Relaxed structures: Sr2MnGe2OS6

In Sr2MnGe2OS6, one O atom in 4 was replaced by P or Cl. All runs used one cell of 48 atoms, in which the atoms and the lattice relaxed.

Sr2MnGe2OS6 (P-421m), spin-polarized, not the ground state, relaxed in r2SCAN+rVV10:
{"group": "P-42_1m", "cell": {"a": 9.492, "c": 6.178}, "sites": [["Ge", "4e", 0.1258, 0.3742, 0.0866], ["Mn", "2a", 0, 0, 0], ["O", "2c", 0, 0.5, 0.2058], ["S", "4e", 0.1344, 0.3656, 0.739], ["S", "8f", 0.0622, 0.1783, 0.2542], ["Sr", "4e", 0.157, 0.657, 0.505]]}

P substituting for O in Sr2MnGe2OS6 (P-421m), 1 in 4, spin-polarized, not the ground state, relaxed in r2SCAN:
{"group": "Imm2", "cell": {"a": 13.576, "b": 13.627, "c": 12.581}, "sites": [["Ge", "4c", 0.1233, 0, 0.7118], ["Ge", "4c", 0.1252, 0, 0.2094], ["Ge", "4d", 0, 0.3553, 0.7788], ["Ge", "4d", 0, 0.3756, 0.292], ["Mn", "8e", 0.2472, 0.2516, 0.2486], ["O", "2a", 0, 0, 0.1523], ["O", "2a", 0, 0, 0.6527], ["O", "2b", 0, 0.5, 0.35], ["P", "2b", 0, 0.5, 0.8629], ["S", "4c", 0.1334, 0, 0.8827], ["S", "4c", 0.134, 0, 0.3808], ["S", "4d", 0, 0.3553, 0.6074], ["S", "4d", 0, 0.3672, 0.1209], ["S", "8e", 0.1289, 0.3104, 0.3735], ["S", "8e", 0.1294, 0.297, 0.8706], ["S", "8e", 0.187, 0.1289, 0.6279], ["S", "8e", 0.1911, 0.1278, 0.1266], ["Sr", "4c", 0.1578, 0.5, 0.5019], ["Sr", "4c", 0.1669, 0.5, 0.0175], ["Sr", "4d", 0, 0.1566, 0.4937], ["Sr", "4d", 0, 0.1566, 0.9999]]}

P substituting for O in Sr2MnGe2OS6 (P-421m), 1 in 4, spin-polarized, not the ground state, relaxed in PBEsol:
{"group": "Imm2", "cell": {"a": 13.447, "b": 13.458, "c": 12.372}, "sites": [["Ge", "4c", 0.1263, 0.5, 0.7102], ["Ge", "4c", 0.1435, 0.5, 0.2219], ["Ge", "4d", 0, 0.1245, 0.786], ["Ge", "4d", 0, 0.1266, 0.2896], ["Mn", "8e", 0.2486, 0.2525, 0.7511], ["O", "2a", 0, 0, 0.3497], ["O", "2a", 0, 0, 0.8485], ["O", "2b", 0, 0.5, 0.6486], ["P", "2b", 0, 0.5, 0.1321], ["S", "4c", 0.133, 0.5, 0.8846], ["S", "4c", 0.1443, 0.5, 0.3973], ["S", "4d", 0, 0.1338, 0.1147], ["S", "4d", 0, 0.1343, 0.6118], ["S", "8e", 0.1298, 0.1935, 0.3741], ["S", "8e", 0.131, 0.1885, 0.8721], ["S", "8e", 0.1928, 0.3696, 0.6261], ["S", "8e", 0.2079, 0.3693, 0.1299], ["Sr", "4c", 0.1554, 0, 0.0045], ["Sr", "4c", 0.1556, 0, 0.4992], ["Sr", "4d", 0, 0.3321, 0.9855], ["Sr", "4d", 0, 0.3442, 0.4985]]}

P substituting for O in Sr2MnGe2OS6 (P-421m), 1 in 4, spin-polarized, not the ground state, relaxed in r2SCAN+rVV10:
{"group": "Imm2", "cell": {"a": 13.504, "b": 13.55, "c": 12.506}, "sites": [["Ge", "4c", 0.1238, 0, 0.7104], ["Ge", "4c", 0.1259, 0, 0.2081], ["Ge", "4d", 0, 0.3527, 0.7798], ["Ge", "4d", 0, 0.375, 0.2936], ["Mn", "8e", 0.2469, 0.2513, 0.2483], ["O", "2a", 0, 0, 0.1506], ["O", "2a", 0, 0, 0.6504], ["O", "2b", 0, 0.5, 0.3523], ["P", "2b", 0, 0.5, 0.8612], ["S", "4c", 0.134, 0, 0.8821], ["S", "4c", 0.135, 0, 0.3803], ["S", "4d", 0, 0.3536, 0.6076], ["S", "4d", 0, 0.3665, 0.1215], ["S", "8e", 0.1296, 0.3096, 0.3752], ["S", "8e", 0.1299, 0.2968, 0.8735], ["S", "8e", 0.1874, 0.1297, 0.6263], ["S", "8e", 0.192, 0.1283, 0.1247], ["Sr", "4c", 0.1568, 0.5, 0.5022], ["Sr", "4c", 0.1658, 0.5, 0.0184], ["Sr", "4d", 0, 0.1554, 0.4929], ["Sr", "4d", 0, 0.1556, 0]]}

Cl substituting for O in Sr2MnGe2OS6 (P-421m), 1 in 4, spin-polarized, not the ground state, relaxed in r2SCAN:
{"group": "Imm2", "cell": {"a": 13.54, "b": 13.787, "c": 12.442}, "sites": [["Cl", "2b", 0, 0.5, 0.844], ["Ge", "4c", 0.1244, 0, 0.7093], ["Ge", "4c", 0.1261, 0, 0.2098], ["Ge", "4d", 0, 0.3338, 0.7875], ["Ge", "4d", 0, 0.3772, 0.2905], ["Mn", "8e", 0.2468, 0.2541, 0.2473], ["O", "2a", 0, 0, 0.1519], ["O", "2a", 0, 0, 0.6506], ["O", "2b", 0, 0.5, 0.3499], ["S", "4c", 0.1335, 0, 0.3829], ["S", "4c", 0.1338, 0, 0.8822], ["S", "4d", 0, 0.3519, 0.6149], ["S", "4d", 0, 0.3684, 0.1168], ["S", "8e", 0.1286, 0.3123, 0.3734], ["S", "8e", 0.1337, 0.2894, 0.8776], ["S", "8e", 0.1898, 0.1269, 0.6246], ["S", "8e", 0.1923, 0.1271, 0.128], ["Sr", "4c", 0.1584, 0.5, 0.502], ["Sr", "4c", 0.1637, 0.5, 0.0067], ["Sr", "4d", 0, 0.152, 0.004], ["Sr", "4d", 0, 0.1577, 0.4933]]}

Cl substituting for O in Sr2MnGe2OS6 (P-421m), 1 in 4, spin-polarized, not the ground state, relaxed in PBEsol:
{"group": "Imm2", "cell": {"a": 13.429, "b": 13.554, "c": 12.269}, "sites": [["Cl", "2b", 0, 0.5, 0.8529], ["Ge", "4c", 0.1255, 0, 0.7102], ["Ge", "4c", 0.1278, 0, 0.2097], ["Ge", "4d", 0, 0.3331, 0.7824], ["Ge", "4d", 0, 0.3745, 0.2911], ["Mn", "8e", 0.2464, 0.253, 0.2481], ["O", "2a", 0, 0, 0.1498], ["O", "2a", 0, 0, 0.6478], ["O", "2b", 0, 0.5, 0.3534], ["S", "4c", 0.1334, 0, 0.8864], ["S", "4c", 0.1346, 0, 0.386], ["S", "4d", 0, 0.3561, 0.609], ["S", "4d", 0, 0.3675, 0.1138], ["S", "8e", 0.1308, 0.3079, 0.3751], ["S", "8e", 0.1341, 0.2919, 0.8761], ["S", "8e", 0.1909, 0.1303, 0.625], ["S", "8e", 0.1946, 0.1296, 0.126], ["Sr", "4c", 0.159, 0.5, 0.4986], ["Sr", "4c", 0.1642, 0.5, 0.0103], ["Sr", "4d", 0, 0.1531, 0.0058], ["Sr", "4d", 0, 0.1554, 0.4938]]}

Cl substituting for O in Sr2MnGe2OS6 (P-421m), 1 in 4, spin-polarized, not the ground state, relaxed in r2SCAN+rVV10:
{"group": "Imm2", "cell": {"a": 13.469, "b": 13.697, "c": 12.361}, "sites": [["Cl", "2b", 0, 0.5, 0.8432], ["Ge", "4c", 0.1249, 0, 0.7083], ["Ge", "4c", 0.1268, 0, 0.2088], ["Ge", "4d", 0, 0.3331, 0.7883], ["Ge", "4d", 0, 0.3765, 0.2915], ["Mn", "8e", 0.247, 0.2539, 0.2476], ["O", "2a", 0, 0, 0.1505], ["O", "2a", 0, 0, 0.6487], ["O", "2b", 0, 0.5, 0.3516], ["S", "4c", 0.1342, 0, 0.3827], ["S", "4c", 0.1343, 0, 0.8822], ["S", "4d", 0, 0.3513, 0.6147], ["S", "4d", 0, 0.3677, 0.1168], ["S", "8e", 0.1292, 0.3114, 0.3749], ["S", "8e", 0.1344, 0.2897, 0.8794], ["S", "8e", 0.1904, 0.1277, 0.6233], ["S", "8e", 0.1932, 0.1278, 0.1264], ["Sr", "4c", 0.1572, 0.5, 0.5026], ["Sr", "4c", 0.163, 0.5, 0.0063], ["Sr", "4d", 0, 0.1517, 0.0042], ["Sr", "4d", 0, 0.1568, 0.493]]}

Cl substituting for O in Sr2MnGe2OS6 (P-421m), 1 in 4, spin-polarized, not the ground state, relaxed in HSE06:
{"group": "Imm2", "cell": {"a": 13.561, "b": 13.87, "c": 12.481}, "sites": [["Cl", "2b", 0, 0.5, 0.8407], ["Ge", "4c", 0.1241, 0, 0.7095], ["Ge", "4c", 0.1255, 0, 0.2107], ["Ge", "4d", 0, 0.3345, 0.7884], ["Ge", "4d", 0, 0.3783, 0.2901], ["Mn", "8e", 0.2469, 0.2546, 0.2467], ["O", "2a", 0, 0, 0.1537], ["O", "2a", 0, 0, 0.6528], ["O", "2b", 0, 0.5, 0.3483], ["S", "4c", 0.133, 0, 0.3831], ["S", "4c", 0.1338, 0, 0.8819], ["S", "4d", 0, 0.3501, 0.6155], ["S", "4d", 0, 0.3691, 0.1171], ["S", "8e", 0.1277, 0.3137, 0.3734], ["S", "8e", 0.1327, 0.2886, 0.8785], ["S", "8e", 0.1893, 0.1252, 0.624], ["S", "8e", 0.1915, 0.1257, 0.1281], ["Sr", "4c", 0.1588, 0.5, 0.5025], ["Sr", "4c", 0.1634, 0.5, 0.0063], ["Sr", "4d", 0, 0.1515, 0.0026], ["Sr", "4d", 0, 0.1587, 0.4929]]}
